Relaxed structures: TaWSe4

In strained TaWSe4, one Se atom in 16 (next to 3 W) was replaced by P, Cl or Sb. All runs used one cell of 24 atoms, in which the atoms and the lattice normal to the strained plane relaxed.

TaWSe4 (P-6m2), under +0.5% of biaxial strain in the (0001) plane, relaxed in PBE+D3(BJ) (VASP):
{"group": "P-6m2", "cell": {"a": 3.38, "c": 12.507}, "sites": [["Se", "2g", 0, 0, 0.1316], ["Se", "2i", "2/3", "1/3", 0.3645], ["Ta", "1d", "1/3", "2/3", 0.5], ["W", "1c", "1/3", "2/3", 0]]}

P substituting for Se (next to 3 W) in TaWSe4 (P-6m2), under +0.5% of biaxial strain in the (0001) plane, 1 in 16, relaxed in PBE+D3(BJ) (VASP):
{"group": "P3m1", "cell": {"a": 6.76, "c": 12.243}, "sites": [["P", "1a", 0, 0, 0.8746], ["Se", "1a", 0, 0, 0.1325], ["Se", "1c", "2/3", "1/3", 0.3637], ["Se", "1c", "2/3", "1/3", 0.64], ["Se", "3d", 0.0011, 0.5006, 0.1295], ["Se", "3d", 0.1651, 0.3302, 0.6421], ["Se", "3d", 0.1673, 0.3345, 0.3647], ["Se", "3d", 0.5002, 0.0003, 0.8626], ["Ta", "1b", "1/3", "2/3", 0.5049], ["Ta", "3d", 0.3334, 0.1667, 0.5023], ["W", "1b", "1/3", "2/3", 0.9957], ["W", "3d", 0.3291, 0.1645, 0.9951]]}

Cl substituting for Se (next to 3 W) in TaWSe4 (P-6m2), under +0.5% of biaxial strain in the (0001) plane, 1 in 16, relaxed in PBE+D3(BJ) (VASP):
{"group": "P3m1", "cell": {"a": 6.76, "c": 12.334}, "sites": [["Cl", "1a", 0, 0, 0.8736], ["Se", "1a", 0, 0, 0.1327], ["Se", "1c", "2/3", "1/3", 0.3634], ["Se", "1c", "2/3", "1/3", 0.6364], ["Se", "3d", 0.0004, 0.5002, 0.8649], ["Se", "3d", 0.1663, 0.3325, 0.6375], ["Se", "3d", 0.1671, 0.3342, 0.3631], ["Se", "3d", 0.5016, 0.0031, 0.1335], ["Ta", "1b", "1/3", "2/3", 0.5009], ["Ta", "3d", 0.3325, 0.1662, 0.4999], ["W", "1b", "1/3", "2/3", 0.9998], ["W", "3d", 0.3339, 0.167, 0.999]]}

Sb substituting for Se (next to 3 W) in TaWSe4 (P-6m2), under +0.5% of biaxial strain in the (0001) plane, 1 in 16, relaxed in PBE+D3(BJ) (VASP):
{"group": "P3m1", "cell": {"a": 6.76, "c": 12.338}, "sites": [["Sb", "1a", 0, 0, 0.8476], ["Se", "1a", 0, 0, 0.1292], ["Se", "1c", "2/3", "1/3", 0.3624], ["Se", "1c", "2/3", "1/3", 0.6404], ["Se", "3d", 0.0007, 0.5003, 0.8679], ["Se", "3d", 0.0015, 0.5008, 0.1348], ["Se", "3d", 0.1657, 0.3313, 0.6377], ["Se", "3d", 0.166, 0.332, 0.3639], ["Ta", "1b", "1/3", "2/3", 0.5004], ["Ta", "3d", 0.338, 0.169, 0.5011], ["W", "1b", "1/3", "2/3", 0.0013], ["W", "3d", 0.3388, 0.1694, 0.0008]]}
